Relaxed structures: TaAl

Films of TaAl with (010) faces were cut to different thicknesses. Each has the bulk's composition, and bare surfaces. Indices refer to the conventional cell of the ordered crystal (Cmmm). On the tetragonal axes of the simpler crystal in which Al and Ta aren't told apart, (010) is of the type {110}. The in-plane lattice was held at the bulk's, and all atoms relaxed.

TaAl (Cmmm), relaxed in PBE (VASP):
{"group": "Cmmm", "cell": {"a": 3.769, "b": 4.215, "c": 4.231}, "sites": [["Al", "2a", 0, 0, 0], ["Ta", "2c", 0, 0.5, 0.5]]}

The (010) surface of TaAl (Cmmm), 6.3 Å film, relaxed in PBE (VASP):
6
Lattice="4.2305 0 0 0 3.7718 0 0 0 17.2178" pbc="T T F"
Al 0 1.886 6.504
Ta 2.115 0 6.577
Al 0 0 8.609
Ta 2.115 1.886 8.609
Ta 2.115 0 10.641
Al 0 1.886 10.714

The (010) surface of TaAl (Cmmm), 10.5 Å film, relaxed in PBE (VASP):
10
Lattice="4.2305 0 0 0 3.7718 0 0 0 21.4356" pbc="T T F"
Al 0 1.886 6.52
Ta 2.115 0 6.588
Al 0 0 8.599
Ta 2.115 1.886 8.586
Ta 2.115 0 10.718
Al 0 1.886 10.718
Al 0 0 12.836
Ta 2.115 1.886 12.85
Ta 2.115 0 14.847
Al 0 1.886 14.915

The (010) surface of TaAl (Cmmm), 14.8 Å film, relaxed in PBE (VASP):
14
Lattice="4.2305 0 0 0 3.7718 0 0 0 25.6534" pbc="T T F"
Al 0 1.886 6.523
Ta 2.115 0 6.592
Al 0 0 8.605
Ta 2.115 1.886 8.586
Ta 2.115 0 10.728
Al 0 1.886 10.724
Al 0 0 12.827
Ta 2.115 1.886 12.827
Ta 2.115 0 14.925
Al 0 1.886 14.93
Al 0 0 17.048
Ta 2.115 1.886 17.067
Ta 2.115 0 19.062
Al 0 1.886 19.131

The (010) surface of TaAl (Cmmm), 19.0 Å film, relaxed in PBE (VASP):
18
Lattice="4.2305 0 0 0 3.7718 0 0 0 29.8712" pbc="T T F"
Al 0 1.886 6.52
Ta 2.115 0 6.587
Al 0 0 8.607
Ta 2.115 1.886 8.584
Ta 2.115 0 10.728
Al 0 1.886 10.726
Al 0 0 12.837
Ta 2.115 1.886 12.828
Ta 2.115 0 14.936
Al 0 1.886 14.936
Al 0 0 17.034
Ta 2.115 1.886 17.043
Ta 2.115 0 19.143
Al 0 1.886 19.145
Al 0 0 21.264
Ta 2.115 1.886 21.288
Ta 2.115 0 23.284
Al 0 1.886 23.351
